Crystal record: AlSbF6 (C2/m)

This crystal was derived from InSbF6 (C2/m) by replacing In by Al.

The geometry is from PBEsol (our DFT code, 420 eV cutoff) under symmetry constraints. Single-point runs followed with the hybrid HSE06 (our DFT code). Values from the machine-learned potential SevenNet-0 and r2SCAN (our DFT code) follow a separate relaxation.

Computing times, on virtual CPUs of a shared AMD EPYC server
Method | k-points | One run
PBEsol (our DFT code) | 6×6×6 | 25 s on 1 CPU
r2SCAN (our DFT code) | 6×6×6 | 18 s on 1 CPU
HSE06 (our DFT code) | 3×3×3 | 20 s on 1 CPU
r2SCAN50 (our DFT code) | 3×3×3 | 45 s on 1 CPU
HSE06+BSE (VASP) | 6×6×6 | not given
SevenNet-0 | n/a | under 1 s on 1 CPU
One run is the wall time to compute the 8-atom cell from scratch, at fixed geometry with those k-points, plus any analysis of its bands, orbitals and charges, which differs between methods. The time of a method with +BSE in its name includes its semilocal bands and screening, but not the run whose gap it borrows.

Spin-orbit coupling is left out of the properties listed below, though the crystal holds Sb.

The crystal is monoclinic (C2/m). Its primitive cell in POSCAR format:
AlSbF6
1.0
4.7263 -2.8303 0.0011
4.7263 2.8303 0.0011
-3.1487 0 4.4788
F Al Sb
6 1 1
Direct
0.2242 0.2242 0.1219
0.7758 0.7758 0.8781
0.8241 0.2776 0.2743
0.1759 0.7224 0.7257
0.7224 0.1759 0.7257
0.2776 0.8241 0.2743
0 0 0
0.5 0.5 0.5

Al has 6 F at 1.82 Å; Sb has 6 F at 2.20 to 2.21 Å.

Band gap (eV): PBEsol gives 4.60, HSE06 gives 5.96, r2SCAN gives 5.07
Formation energy (eV/atom): PBEsol gives −2.869, SevenNet-0 gives −2.866, r2SCAN gives −3.061
Volume per atom (Å³): PBEsol gives 14.98, SevenNet-0 gives 15.64, r2SCAN gives 14.63
Mean static permittivity: PBEsol gives 9.9, r2SCAN gives 10.7
Mean electronic permittivity: PBEsol gives 2.45, r2SCAN gives 2.38
Highest TO phonon at Γ (cm⁻¹): PBEsol gives 600, SevenNet-0 gives 562, r2SCAN gives 614

In PBEsol the gap is indirect; the valence edge is mainly F p and Sb s; the conduction edge is mainly Sb p. r2SCAN50 typically makes a semiconductor's gap 2.2 eV too wide. The hybrid r2SCAN50 in our DFT code disagrees on the band gap, giving 8.93 eV. Excitons were added by the Bethe-Salpeter equation (HSE06+BSE, in VASP), on PBEsol bands moved rigidly to the gap of HSE06. In tests, such excitons' binding energies lay up to 35% above those of published calculations. The ions are held still. In a polar crystal their screening weakens the real binding, at times severalfold if it is well under 1 eV. The equation's k-mesh and limited bands can put its refractive index 5% off, or 10% near the absorption edge. HSE06's gap is often 1 to 3 eV too narrow in a wide-gap crystal, and about 1 eV in a thin film, which puts the excitons too low by as much, and an index up to 15% too high. In HSE06+BSE, the lowest direct exciton's binding energy is 1.24 eV, the lowest bright exciton's energy is 4.85 eV and the mean refractive index at 589 nm is 1.68. The binding energy counts from the smallest direct gap, and that exciton is bright.

At 0 K, PBEsol finds it unstable, with imaginary vibration at the zone centre (down to 36i cm⁻¹).